Computed properties of Nb5Mn4Rh (P4/mmm)

This crystal was modelled from Nb5Mn4Ru (P4/mmm) by replacing Ru by Rh.

Method
Structure relaxed by r2SCAN in the program VASP. Relaxed separately: PBEsol (VASP), the machine-learned potential PET-OMat-S and SCAN+rVV10 (VASP).

Computing times, on virtual CPUs of a shared Intel Xeon server
Method | k-points | One run
r2SCAN (VASP) | 11×11×2 | 2.4 min on 12 CPUs
PBEsol (VASP) | 11×11×2 | 2.4 min on 4 CPUs
SCAN+rVV10 (VASP) | 11×11×2 | 2.5 min on 8 CPUs
revTPSS (VASP) | 11×11×2 | 19 min on 2 CPUs
PET-OMat-S | n/a | under 1 s on 1 CPU
One run is the wall time to compute the 10-atom cell from scratch, at fixed geometry with those k-points, plus any analysis of its bands, orbitals and charges, which differs between methods.

The properties listed below are for a state with no moment on Mn. The formation energy's elemental references include antiferromagnetic fcc Mn. Optical values are for the mean permittivity over polarisations, from direct transitions, broadened by 0.1 eV or more, and lack excitons, local fields and phonons. They have a k-mesh of their own (16×16×4), which can leave them a few per cent off. Free electrons have Gaussian fillings of 0.2 eV here, and an assumed damping of 0.1 eV. In tests on known metals, the reflectance of orange or red light was typically 5 points off, but up to 30 in coloured ones such as copper and gold. In tests on known crystals, the index and extinction at 193 nm were typically 0.1 off, and at times 0.6. SCAN+rVV10 is the meta-GGA SCAN with nonlocal correlation for dispersion forces. The density of states is a broadened average over interpolated bands, and can be 20% or more from the value at the Fermi level itself.

Structure
The crystal is tetragonal (P4/mmm). Its primitive cell in fractional coordinates:
a, b, c = 3.053, 3.053, 15.618 Å; α, β, γ = 90°, 90°, 90°
Mn 0.5 0.5 0.0974
Mn 0.5 0.5 0.9026
Mn 0.5 0.5 0.2937
Mn 0.5 0.5 0.7063
Nb 0 0 0
Nb 0 0 0.1951
Nb 0 0 0.8049
Nb 0 0 0.3887
Nb 0 0 0.6113
Rh 0.5 0.5 0.5

Stability
At 0 K, PET-OMat-S finds no imaginary vibration in a supercell of 40 atoms.

Properties
Property | r2SCAN | PBEsol | PET-OMat-S | SCAN+rVV10
Formation energy (eV/atom) | −0.042 | −0.172 | −0.156 | −0.115
Volume per atom (Å³) | 14.55 | 14.21 | 14.84 | 14.39
Reflectance at 589 nm (%) | 60.6 | 65.7 | n/a | n/a
Refractive index at 589 nm | 4.93 | 4.66 | n/a | n/a
Extinction coefficient at 193 nm | 2.95 | 2.90 | n/a | n/a
Bulk modulus (GPa) | n/a | n/a | 205 | n/a
Density of states at E_F (states/eV per atom) | 0.65 | 0.74 | n/a | 0.65

It has no band gap in r2SCAN, and the states at the Fermi level are mainly Nb d and Mn d. In GPAW, PBEsol gives a refractive index at 589 nm of 4.27 (while in VASP it gives 4.66).